Crystal record: K5AuPBi (P63mc)

K5AuPBi was built from K5AuPAs (P63mc; itself made from K5AuP2 by substitution) by replacing As by Bi.

How was it computed?
We optimised the atoms and lattice with plane-wave LDA in VASP, keeping the symmetry. We then ran the hybrid HSE06@PBE (GPAW) on the result. For comparison we relaxed it with the machine-learned potential PET-MAD-S 1.6+D3(BJ).

Computing times, on virtual CPUs of a shared server
Method | k-points | One run
LDA (VASP) | 5×5×2 | not given
HSE06@PBE (GPAW) | 3×3×1 | 2.2 min on 6 CPUs
PET-MAD-S 1.6+D3(BJ) | n/a | under 1 s on 1 CPU
One run is the wall time to compute the 16-atom cell from scratch, at fixed geometry with those k-points, plus any analysis of its bands, orbitals and charges, which differs between methods.

Spin-orbit coupling is left out of the properties listed below, though the crystal holds Bi. The formation energy's elemental references include orthorhombic P.

What does the calculation predict?
Method | Band gap (eV) | Formation energy (eV/atom) | Volume per atom (Å³) | Harmonic-mean electron mass (m_e)
LDA | 0.42 | −0.423 | 33.82 | 0.214
HSE06@PBE | 1.10 | n/a | n/a | n/a
PET-MAD-S 1.6+D3(BJ) | n/a | −0.523 | 35.57 | n/a

In LDA the gap is nearly direct.

What is known of its stability?
At 0 K, PET-MAD-S 1.6+D3(BJ) finds a vibration that is very soft or unstable.

Where are the atoms?
The crystal is hexagonal (P63mc). Its primitive cell in fractional coordinates:
a, b, c = 5.678, 5.678, 19.38 Å; α, β, γ = 90°, 90°, 120°
P 0.3333 0.6667 0.1174
P 0.6667 0.3333 0.6174
K 0 0 0.8432
K 0 0 0.644
K 0.3333 0.6667 0.7627
K 0 0 0.3432
K 0.3333 0.6667 0.5596
K 0.6667 0.3333 0.2627
K 0.6667 0.3333 0.4582
K 0.6667 0.3333 0.0596
K 0.3333 0.6667 0.9582
K 0 0 0.144
Bi 0.6667 0.3333 0.8786
Bi 0.3333 0.6667 0.3786
Au 0.6667 0.3333 0.7365
Au 0.3333 0.6667 0.2365